Relaxed structures: NiCu3

In NiCu3, every Ni atom was replaced by Al, Rh or Ag. Each began in the structure of NiCu3, and the atoms and the lattice relaxed within its symmetry.

NiCu3 (Cmmm), relaxed in LDA (GPAW):
{"group": "Cmmm", "cell": {"a": 4.966, "b": 6.932, "c": 2.482}, "sites": [["Cu", "2b", 0, 0.5, 0], ["Cu", "4f", 0.25, 0.25, 0.5], ["Ni", "2a", 0, 0, 0]]}

NiCu3 (Cmmm), relaxed in TM (VASP):
{"group": "Cmmm", "cell": {"a": 5.001, "b": 6.999, "c": 2.516}, "sites": [["Cu", "2b", 0, 0.5, 0], ["Cu", "4f", 0.25, 0.25, 0.5], ["Ni", "2a", 0, 0, 0]]}

NiCu3 (Cmmm), relaxed in rSCAN (VASP):
{"group": "Cmmm", "cell": {"a": 5.034, "b": 7.033, "c": 2.521}, "sites": [["Cu", "2b", 0, 0.5, 0], ["Cu", "4f", 0.25, 0.25, 0.5], ["Ni", "2a", 0, 0, 0]]}

AlCu3 (P4/mmm), relaxed in r2SCAN (our DFT code):
{"group": "P4/mmm", "cell": {"a": 3.614, "c": 3.699}, "sites": [["Al", "1a", 0, 0, 0], ["Cu", "1c", 0.5, 0.5, 0], ["Cu", "2e", 0, 0.5, 0.5]]}

AlCu3 (started in P4/mmm), relaxed in LDA (GPAW):
{"group": "Cmmm", "cell": {"a": 5.051, "b": 5.056, "c": 3.642}, "sites": [["Al", "2a", 0, 0, 0], ["Cu", "2b", 0, 0.5, 0], ["Cu", "4f", 0.25, 0.25, 0.5]]}

AlCu3 (P4/mmm), relaxed in TM (VASP):
{"group": "P4/mmm", "cell": {"a": 3.597, "c": 3.673}, "sites": [["Al", "1a", 0, 0, 0], ["Cu", "1c", 0.5, 0.5, 0], ["Cu", "2e", 0, 0.5, 0.5]]}

AlCu3 (started in P4/mmm), relaxed in rSCAN (VASP):
{"group": "Cmmm", "cell": {"a": 5.112, "b": 5.114, "c": 3.707}, "sites": [["Al", "2a", 0, 0, 0], ["Cu", "2b", 0, 0.5, 0], ["Cu", "4f", 0.25, 0.25, 0.5]]}

RhCu3 (Cmmm), relaxed in r2SCAN (our DFT code):
{"group": "Cmmm", "cell": {"a": 5.226, "b": 7.182, "c": 2.594}, "sites": [["Cu", "2b", 0, 0.5, 0], ["Cu", "4f", 0.25, 0.25, 0.5], ["Rh", "2a", 0, 0, 0]]}

RhCu3 (Cmmm), relaxed in LDA (GPAW):
{"group": "Cmmm", "cell": {"a": 5.16, "b": 7.083, "c": 2.565}, "sites": [["Cu", "2b", 0, 0.5, 0], ["Cu", "4f", 0.25, 0.25, 0.5], ["Rh", "2a", 0, 0, 0]]}

RhCu3 (Cmmm), relaxed in TM (VASP):
{"group": "Cmmm", "cell": {"a": 5.208, "b": 7.143, "c": 2.593}, "sites": [["Cu", "2b", 0, 0.5, 0], ["Cu", "4f", 0.25, 0.25, 0.5], ["Rh", "2a", 0, 0, 0]]}

RhCu3 (Cmmm), relaxed in rSCAN (VASP):
{"group": "Cmmm", "cell": {"a": 5.23, "b": 7.174, "c": 2.6}, "sites": [["Cu", "2b", 0, 0.5, 0], ["Cu", "4f", 0.25, 0.25, 0.5], ["Rh", "2a", 0, 0, 0]]}

AgCu3 (Cmmm), relaxed in r2SCAN (our DFT code):
{"group": "Cmmm", "cell": {"a": 5.296, "b": 7.367, "c": 2.667}, "sites": [["Ag", "2a", 0, 0, 0], ["Cu", "2b", 0, 0.5, 0], ["Cu", "4f", 0.25, 0.25, 0.5]]}

AgCu3 (Cmmm), relaxed in PBEsol (our DFT code):
{"group": "Cmmm", "cell": {"a": 5.264, "b": 7.321, "c": 2.653}, "sites": [["Ag", "2a", 0, 0, 0], ["Cu", "2b", 0, 0.5, 0], ["Cu", "4f", 0.25, 0.25, 0.5]]}

AgCu3 (Cmmm), relaxed in LDA (GPAW):
{"group": "Cmmm", "cell": {"a": 5.2, "b": 7.233, "c": 2.629}, "sites": [["Ag", "2a", 0, 0, 0], ["Cu", "2b", 0, 0.5, 0], ["Cu", "4f", 0.25, 0.25, 0.5]]}

AgCu3 (Cmmm), relaxed in TM (VASP):
{"group": "Cmmm", "cell": {"a": 5.261, "b": 7.343, "c": 2.641}, "sites": [["Ag", "2a", 0, 0, 0], ["Cu", "2b", 0, 0.5, 0], ["Cu", "4f", 0.25, 0.25, 0.5]]}

AgCu3 (Cmmm), relaxed in rSCAN (VASP):
{"group": "Cmmm", "cell": {"a": 5.301, "b": 7.354, "c": 2.671}, "sites": [["Ag", "2a", 0, 0, 0], ["Cu", "2b", 0, 0.5, 0], ["Cu", "4f", 0.25, 0.25, 0.5]]}

AlCu3 (Cmmm), held on the lattice of NiCu3, relaxed in r2SCAN (our DFT code):
{"group": "Cmmm", "cell": {"a": 5.033, "b": 7.02, "c": 2.518}, "sites": [["Al", "2a", 0, 0, 0], ["Cu", "2b", 0, 0.5, 0], ["Cu", "4f", 0.25, 0.25, 0.5]]}

AlCu3 (Cmmm), held on the lattice of NiCu3, relaxed in PBEsol (our DFT code):
{"group": "Cmmm", "cell": {"a": 5.016, "b": 7.002, "c": 2.509}, "sites": [["Al", "2a", 0, 0, 0], ["Cu", "2b", 0, 0.5, 0], ["Cu", "4f", 0.25, 0.25, 0.5]]}

AlCu3 (Cmmm), held on the lattice of NiCu3, relaxed in LDA (GPAW):
{"group": "Cmmm", "cell": {"a": 4.966, "b": 6.932, "c": 2.482}, "sites": [["Al", "2a", 0, 0, 0], ["Cu", "2b", 0, 0.5, 0], ["Cu", "4f", 0.25, 0.25, 0.5]]}

AlCu3 (Cmmm), held on the lattice of NiCu3, relaxed in TM (VASP):
{"group": "Cmmm", "cell": {"a": 5.001, "b": 6.999, "c": 2.515}, "sites": [["Al", "2a", 0, 0, 0], ["Cu", "2b", 0, 0.5, 0], ["Cu", "4f", 0.25, 0.25, 0.5]]}

AlCu3 (Cmmm), held on the lattice of NiCu3, relaxed in rSCAN (VASP):
{"group": "Cmmm", "cell": {"a": 5.033, "b": 7.034, "c": 2.52}, "sites": [["Al", "2a", 0, 0, 0], ["Cu", "2b", 0, 0.5, 0], ["Cu", "4f", 0.25, 0.25, 0.5]]}
